Relaxed structures from a DFT study of SiGe (F-43m) with Sb on 3.12% of the Ge sites (7.3×10²⁰ cm⁻³); ordered alloy, periodic array of neutral dopants, at the undoped r2SCAN lattice

They can include metastable forms, forms that only their symmetry keeps from distorting, and reference structures, such as a clean host or a free molecule. Many lattices were held, and may come from another functional.

A doped cell (31 Ge, 1 Sb and 32 Si atoms), relaxed in r2SCAN on the undoped crystal's lattice:
64
Lattice="11.0936 0 0 0 11.0936 0 0 0 11.0936" pbc="T T T"
Sb 0.003 0.001 0.001
Ge 5.553 0.004 0.005
Ge 8.296 2.802 0.015
Ge 0.004 5.552 0.005
Ge 5.552 5.55 0.004
Ge 2.804 8.295 0.015
Si 6.93 1.391 1.39
Si 4.173 4.172 1.392
Si 9.709 4.171 1.388
Si 1.39 6.929 1.39
Si 6.926 6.926 1.395
Si 4.172 9.709 1.387
Si 1.485 1.484 1.484
Si 9.612 9.612 1.483
Ge 8.296 0.015 2.803
Ge 5.548 2.777 2.778
Ge 11.08 2.801 2.801
Ge 2.778 5.547 2.777
Ge 8.319 5.546 2.778
Ge 0.015 8.295 2.803
Ge 5.547 8.319 2.777
Ge 2.802 11.079 2.801
Si 4.173 1.392 4.172
Si 9.71 1.386 4.171
Si 1.393 4.171 4.171
Si 6.933 4.162 4.163
Si 4.163 6.932 4.163
Si 9.704 6.923 4.172
Si 1.388 9.709 4.171
Si 6.924 9.703 4.172
Ge 5.552 0.004 5.55
Ge 2.778 2.777 5.547
Ge 8.32 2.777 5.546
Ge 2.778 8.319 5.547
Ge 8.32 8.318 5.547
Ge 0.005 0.003 5.552
Ge 0.006 5.55 5.55
Ge 5.551 5.55 5.552
Si 1.39 1.39 6.929
Si 6.926 1.395 6.926
Si 4.163 4.162 6.933
Si 9.704 4.172 6.923
Si 1.396 6.926 6.926
Si 6.936 6.935 6.936
Si 4.173 9.704 6.923
Si 9.709 9.708 6.925
Ge 2.804 0.014 8.296
Ge 0.015 2.803 8.295
Ge 5.546 2.777 8.32
Ge 2.778 5.546 8.32
Ge 8.32 5.547 8.319
Ge 5.548 8.319 8.319
Ge 11.08 8.295 8.294
Ge 8.295 11.08 8.294
Si 9.612 1.484 9.611
Si 1.484 9.611 9.611
Si 4.171 1.386 9.71
Si 1.387 4.171 9.71
Si 6.924 4.172 9.703
Si 4.173 6.923 9.703
Si 9.709 6.925 9.709
Si 6.926 9.708 9.709
Ge 2.802 2.802 11.08
Ge 8.295 8.294 11.079
